Relaxed structures: Sr4PbS5

Films of Sr4PbS5 with (110) faces were cut to different thicknesses. Each has the bulk's composition, and bare surfaces. Indices refer to the conventional cell of the ordered crystal (I4/m). On the cubic axes of the simpler crystal in which Sr and Pb aren't told apart, (110) is of the type {210}. The in-plane lattice was held at the bulk's, and all atoms relaxed.

The (110) surface of Sr4PbS5 (I4/m), 6.7 Å film, relaxed in HSE06 (VASP):
10
Lattice="7.3809 -0.0009 0 -2.456 5.4985 0 0 0 18.3549" pbc="T T F"
S 0.071 3.33 6.507
Sr 1.345 0.601 6.644
S 3.682 1.645 7.835
Sr 2.373 4.358 7.894
S 0 0 9.177
Pb -1.228 2.749 9.177
Sr 2.552 1.14 10.461
S 1.243 3.853 10.519
Sr 3.58 4.897 11.711
S 4.853 2.168 11.847

The (110) surface of Sr4PbS5 (I4/m), 6.7 Å film, relaxed in PBEsol (VASP):
10
Lattice="7.3065 0.0017 0 -2.4294 5.4388 0 0 0 18.3549" pbc="T T F"
S 0.065 3.291 6.528
Sr 1.32 0.59 6.665
S 3.642 1.627 7.849
Sr 2.356 4.314 7.901
S 0 0 9.177
Pb -1.215 2.719 9.177
Sr 2.521 1.126 10.454
S 1.235 3.814 10.506
Sr 3.557 4.851 11.69
S 4.812 2.149 11.827

The (110) surface of Sr4PbS5 (I4/m), 6.7 Å film, relaxed in r2SCAN (VASP):
10
Lattice="7.3926 0.0013 0 -2.4583 5.5035 0 0 0 18.3549" pbc="T T F"
S 0.069 3.332 6.499
Sr 1.341 0.599 6.633
S 3.685 1.646 7.833
Sr 2.382 4.365 7.889
S 0 0 9.177
Pb -1.229 2.752 9.177
Sr 2.552 1.14 10.466
S 1.249 3.859 10.522
Sr 3.594 4.906 11.722
S 4.865 2.173 11.856

The (110) surface of Sr4PbS5 (I4/m), 13.3 Å film, relaxed in HSE06 (VASP):
20
Lattice="7.3809 -0.0009 0 -2.456 5.4985 0 0 0 25.0176" pbc="T T F"
S 0.107 3.345 6.448
Sr 1.404 0.627 6.569
S 3.712 1.658 7.796
Sr 2.416 4.377 7.925
Pb -1.179 2.771 8.915
S 0.024 0.011 9.006
Sr 2.497 1.115 10.514
S 1.258 3.859 10.506
Sr 3.737 4.967 11.844
S 4.915 2.196 11.874
S 1.238 0.553 13.143
Sr -0.04 3.28 13.174
Sr 3.656 1.633 14.504
S 2.439 4.387 14.511
S 6.129 2.738 16.012
Pb 4.876 5.476 16.103
Sr 1.281 3.87 17.092
S 2.441 1.09 17.222
Sr 4.749 2.121 18.449
S 3.59 4.901 18.57

The (110) surface of Sr4PbS5 (I4/m), 13.3 Å film, relaxed in PBEsol (VASP):
20
Lattice="7.3065 0.0017 0 -2.4294 5.4388 0 0 0 25.0176" pbc="T T F"
S 0.096 3.305 6.503
Sr 1.368 0.611 6.627
S 3.662 1.636 7.845
Sr 2.388 4.329 7.961
Pb -1.172 2.739 8.98
S 0.018 0.008 9.062
Sr 2.465 1.101 10.53
S 1.241 3.816 10.53
Sr 3.699 4.914 11.844
S 4.868 2.174 11.873
S 1.224 0.547 13.145
Sr -0.037 3.245 13.174
Sr 3.627 1.62 14.487
S 2.421 4.343 14.488
S 6.074 2.713 15.956
Pb 4.834 5.421 16.038
Sr 1.274 3.831 17.057
S 2.43 1.085 17.172
Sr 4.724 2.11 18.391
S 3.566 4.855 18.515

The (110) surface of Sr4PbS5 (I4/m), 13.3 Å film, relaxed in r2SCAN (VASP):
20
Lattice="7.3926 0.0013 0 -2.4583 5.5035 0 0 0 25.0176" pbc="T T F"
S 0.102 3.346 6.435
Sr 1.395 0.623 6.554
S 3.712 1.658 7.788
Sr 2.42 4.382 7.913
Pb -1.186 2.771 8.92
S 0.021 0.009 9.01
Sr 2.497 1.115 10.509
S 1.262 3.864 10.505
Sr 3.743 4.973 11.84
S 4.923 2.199 11.872
S 1.24 0.554 13.146
Sr -0.038 3.284 13.178
Sr 3.667 1.638 14.508
S 2.443 4.392 14.512
S 6.142 2.744 16.007
Pb 4.891 5.486 16.098
Sr 1.285 3.875 17.104
S 2.452 1.095 17.229
Sr 4.768 2.13 18.463
S 3.603 4.91 18.582

The (110) surface of Sr4PbS5 (I4/m), 20.0 Å film, relaxed in HSE06 (VASP):
30
Lattice="7.3809 -0.0009 0 -2.456 5.4985 0 0 0 31.6802" pbc="T T F"
S 0.102 3.343 6.403
Sr 1.397 0.624 6.527
S 3.704 1.654 7.757
Sr 2.412 4.375 7.877
Pb -1.188 2.767 8.878
S 0.021 0.009 8.968
Sr 2.497 1.115 10.472
S 1.252 3.857 10.458
S 4.911 2.194 11.822
Sr 3.72 4.959 11.8
S 1.23 0.549 13.13
Sr -0.026 3.286 13.137
Sr 3.692 1.649 14.507
S 2.46 4.396 14.479
Pb 0 0 15.84
S -1.228 2.749 15.84
S 2.465 1.101 17.201
Sr 1.233 3.848 17.173
Sr 4.951 2.212 18.544
S 3.695 4.948 18.55
Sr 1.205 0.538 19.88
S 0.014 3.304 19.858
S 3.672 1.64 21.222
Sr 2.428 4.382 21.208
S 4.904 5.488 22.712
Pb 6.113 2.73 22.803
Sr 2.513 1.122 23.803
S 1.221 3.843 23.923
Sr 3.528 4.874 25.153
S 4.823 2.154 25.277

The (110) surface of Sr4PbS5 (I4/m), 20.0 Å film, relaxed in PBEsol (VASP):
30
Lattice="7.3065 0.0017 0 -2.4294 5.4388 0 0 0 31.6802" pbc="T T F"
S 0.082 3.299 6.502
Sr 1.352 0.604 6.63
S 3.647 1.629 7.847
Sr 2.377 4.324 7.953
Pb -1.188 2.731 8.985
S 0.006 0.003 9.067
Sr 2.459 1.098 10.528
S 1.231 3.812 10.519
Sr 3.678 4.905 11.841
S 4.857 2.17 11.864
S 1.215 0.543 13.159
Sr -0.029 3.249 13.168
Sr 3.653 1.632 14.523
S 2.43 4.347 14.491
Pb 0 0 15.84
S -1.215 2.719 15.84
S 2.447 1.093 17.189
Sr 1.224 3.809 17.158
Sr 4.906 2.191 18.512
S 3.662 4.898 18.522
Sr 1.199 0.536 19.839
S 0.02 3.271 19.816
S 3.646 1.629 21.161
Sr 2.419 4.342 21.152
S 4.871 5.438 22.613
Pb 6.065 2.709 22.695
Sr 2.5 1.117 23.727
S 1.23 3.811 23.833
Sr 3.525 4.837 25.05
S 4.795 2.142 25.178

The (110) surface of Sr4PbS5 (I4/m), 20.0 Å film, relaxed in r2SCAN (VASP):
30
Lattice="7.3926 0.0013 0 -2.4583 5.5035 0 0 0 31.6802" pbc="T T F"
S 0.099 3.345 6.38
Sr 1.391 0.622 6.504
S 3.708 1.656 7.739
Sr 2.417 4.381 7.856
Pb -1.192 2.768 8.869
S 0.02 0.009 8.962
S 1.258 3.863 10.447
Sr 2.498 1.116 10.459
S 4.92 2.198 11.813
Sr 3.728 4.966 11.789
S 1.235 0.551 13.121
Sr -0.024 3.29 13.13
Sr 3.699 1.652 14.504
S 2.462 4.4 14.474
Pb 0 0 15.84
S -1.229 2.752 15.84
S 2.472 1.104 17.206
Sr 1.235 3.853 17.176
Sr 4.958 2.215 18.55
S 3.7 4.953 18.559
Sr 1.206 0.539 19.892
S 0.014 3.307 19.867
S 3.676 1.642 21.233
Sr 2.436 4.389 21.222
S 4.914 5.496 22.718
Pb 6.126 2.736 22.811
Sr 2.517 1.124 23.824
S 1.227 3.849 23.941
Sr 3.543 4.883 25.176
S 4.835 2.16 25.3
